Relaxed structures: TiPtSi

Films of TiPtSi with (010) faces were cut to different thicknesses. Each has the bulk's composition, and bare surfaces. The in-plane lattice was held at the bulk's, and all atoms relaxed.

The (010) surface of TiPtSi (Pnma), 7.6 Å film, relaxed in PBEsol (GPAW):
24
Lattice="7.3388 0 0 0 6.3081 0 0 0 18.6694" pbc="T T F"
Si 2.661 1.453 6.322
Si 1.009 4.607 6.322
Pt 0.411 2.244 6.551
Pt 3.259 5.398 6.551
Ti 4.757 2.924 6.698
Ti 6.251 6.078 6.698
Ti 1.299 0.13 8.323
Ti 2.371 3.284 8.323
Pt 4.171 0.991 8.403
Si 6.454 1.669 8.42
Pt 6.837 4.145 8.403
Si 4.554 4.823 8.42
Si 2.784 1.485 10.25
Si 0.885 4.639 10.25
Pt 0.502 2.163 10.267
Ti 4.968 3.024 10.346
Pt 3.167 5.317 10.267
Ti 6.04 6.179 10.346
Ti 1.088 0.23 11.971
Ti 2.582 3.384 11.971
Pt 4.08 0.91 12.118
Pt 6.928 4.065 12.118
Si 6.33 1.701 12.348
Si 4.678 4.855 12.348
